Relaxed structures: GaAlAsSb

Biaxial strain was applied to GaAlAsSb in the (001) plane. Positive strain is tensile. Indices refer to the conventional cell of the ordered crystal (Pmm2). On the tetragonal axes of the simpler crystal in which Al and Ga aren't told apart, (001) is of the type {001}. The atoms and the rest of the lattice relaxed, so that the only stress is the imposed one.

GaAlAsSb (Pmm2), -1% biaxial strain in the (001) plane, relaxed in PBE (VASP):
{"group": "Pmm2", "cell": {"a": 4.188, "b": 4.195, "c": 6.033}, "sites": [["Al", "1a", 0, 0, 0.9813], ["As", "1c", 0.5, 0, 0.7515], ["Ga", "1d", 0.5, 0.5, 0.5171], ["Sb", "1b", 0, 0.5, 0.2501]]}

GaAlAsSb (Pmm2), -2% biaxial strain in the (001) plane, relaxed in PBE (VASP):
{"group": "Pmm2", "cell": {"a": 4.146, "b": 4.153, "c": 6.086}, "sites": [["Al", "1a", 0, 0, 0.9813], ["As", "1c", 0.5, 0, 0.7512], ["Ga", "1d", 0.5, 0.5, 0.5172], ["Sb", "1b", 0, 0.5, 0.2503]]}

GaAlAsSb (Pmm2), -3% biaxial strain in the (001) plane, relaxed in PBE (VASP):
{"group": "Pmm2", "cell": {"a": 4.103, "b": 4.11, "c": 6.138}, "sites": [["Al", "1a", 0, 0, 0.9814], ["As", "1c", 0.5, 0, 0.751], ["Ga", "1d", 0.5, 0.5, 0.5172], ["Sb", "1b", 0, 0.5, 0.2504]]}

GaAlAsSb (Pmm2), -3% biaxial strain in the (001) plane, other dimensions held, relaxed in PBE (VASP):
{"group": "Pmm2", "cell": {"a": 4.103, "b": 4.11, "c": 5.98}, "sites": [["Al", "1a", 0, 0, 0.9808], ["As", "1c", 0.5, 0, 0.7511], ["Ga", "1d", 0.5, 0.5, 0.5177], ["Sb", "1b", 0, 0.5, 0.2504]]}
